Relaxed structures: Ti2Ru

One point defect at a time was put into Ti2Ru: Ti vacancy (14-fold site); Ti vacancy (13-fold site); Ru vacancy. The perfect cell has 24 atoms. Its lattice was held, and the atoms relaxed.

Ti2Ru (P4/mmm), relaxed in r2SCAN (VASP):
{"group": "P4/mmm", "cell": {"a": 3.07, "c": 9.756}, "sites": [["Ru", "2h", 0.5, 0.5, 0.158], ["Ti", "1a", 0, 0, 0], ["Ti", "1d", 0.5, 0.5, 0.5], ["Ti", "2g", 0, 0, 0.3119]]}

Ti2Ru (P4/mmm), relaxed in PBEsol (VASP):
{"group": "P4/mmm", "cell": {"a": 3.043, "c": 9.625}, "sites": [["Ru", "2h", 0.5, 0.5, 0.1591], ["Ti", "1a", 0, 0, 0], ["Ti", "1d", 0.5, 0.5, 0.5], ["Ti", "2g", 0, 0, 0.3138]]}

A neutral Ti vacancy (14-fold site) in Ti2Ru (P4/mmm), 24-atom cell, relaxed in r2SCAN (VASP):
{"group": "I4/mmm", "cell": {"a": 6.141, "c": 19.511}, "sites": [["Ru", "4e", 0, 0, 0.169], ["Ru", "4e", 0, 0, 0.3276], ["Ru", "8g", 0, 0.5, 0.1694], ["Ti", "2a", 0, 0, 0], ["Ti", "4c", 0, 0.5, 0], ["Ti", "8f", 0.25, 0.25, 0.25], ["Ti", "16m", 0.2488, 0.2488, 0.4072]]}

A neutral Ti vacancy (14-fold site) in Ti2Ru (P4/mmm), 24-atom cell, relaxed in PBEsol (VASP):
{"group": "I4/mmm", "cell": {"a": 6.086, "c": 19.25}, "sites": [["Ru", "4e", 0, 0, 0.1685], ["Ru", "4e", 0, 0, 0.328], ["Ru", "8g", 0, 0.5, 0.1689], ["Ti", "2a", 0, 0, 0], ["Ti", "4c", 0, 0.5, 0], ["Ti", "8f", 0.25, 0.25, 0.25], ["Ti", "16m", 0.2484, 0.2484, 0.4082]]}

A neutral Ti vacancy (13-fold site) in Ti2Ru (P4/mmm), 24-atom cell, relaxed in r2SCAN (VASP):
{"group": "I4mm", "cell": {"a": 6.141, "c": 19.511}, "sites": [["Ru", "8c", 0.2491, 0.2491, 0.5791], ["Ru", "8c", 0.2498, 0.2498, 0.9214], ["Ti", "2a", 0, 0, 0.0044], ["Ti", "2a", 0, 0, 0.3466], ["Ti", "2a", 0, 0, 0.5022], ["Ti", "2a", 0, 0, 0.6559], ["Ti", "2a", 0, 0, 0.8449], ["Ti", "4b", 0, 0.5, 0.1513], ["Ti", "4b", 0, 0.5, 0.3417], ["Ti", "4b", 0, 0.5, 0.4994], ["Ti", "8c", 0.2407, 0.2407, 0.7505]]}

A neutral Ti vacancy (13-fold site) in Ti2Ru (P4/mmm), 24-atom cell, relaxed in PBEsol (VASP):
{"group": "I4mm", "cell": {"a": 6.086, "c": 19.25}, "sites": [["Ru", "8c", 0.2494, 0.2494, 0.5798], ["Ru", "8c", 0.2495, 0.2495, 0.9208], ["Ti", "2a", 0, 0, 0.0041], ["Ti", "2a", 0, 0, 0.346], ["Ti", "2a", 0, 0, 0.5023], ["Ti", "2a", 0, 0, 0.6576], ["Ti", "2a", 0, 0, 0.8434], ["Ti", "4b", 0, 0.5, 0.1524], ["Ti", "4b", 0, 0.5, 0.3413], ["Ti", "4b", 0, 0.5, 0.4997], ["Ti", "8c", 0.2432, 0.2432, 0.7501]]}

A neutral Ru vacancy in Ti2Ru (P4/mmm), 24-atom cell, relaxed in r2SCAN (VASP):
{"group": "I4mm", "cell": {"a": 6.141, "c": 19.511}, "sites": [["Ru", "2a", 0, 0, 0.1706], ["Ru", "2a", 0, 0, 0.6727], ["Ru", "2a", 0, 0, 0.8295], ["Ru", "4b", 0, 0.5, 0.1717], ["Ru", "4b", 0, 0.5, 0.3285], ["Ti", "2a", 0, 0, 0.5034], ["Ti", "2a", 0, 0, 0.9976], ["Ti", "4b", 0, 0.5, 0.4992], ["Ti", "8c", 0.2467, 0.2467, 0.2509], ["Ti", "8c", 0.2475, 0.2475, 0.4042], ["Ti", "8c", 0.2496, 0.2496, 0.5944]]}

A neutral Ru vacancy in Ti2Ru (P4/mmm), 24-atom cell, relaxed in PBEsol (VASP):
{"group": "I4mm", "cell": {"a": 6.086, "c": 19.25}, "sites": [["Ru", "2a", 0, 0, 0.1698], ["Ru", "2a", 0, 0, 0.6725], ["Ru", "2a", 0, 0, 0.8299], ["Ru", "4b", 0, 0.5, 0.1713], ["Ru", "4b", 0, 0.5, 0.329], ["Ti", "2a", 0, 0, 0.5034], ["Ti", "2a", 0, 0, 0.9976], ["Ti", "4b", 0, 0.5, 0.4992], ["Ti", "8c", 0.2467, 0.2467, 0.251], ["Ti", "8c", 0.2471, 0.2471, 0.4051], ["Ti", "8c", 0.2496, 0.2496, 0.5935]]}
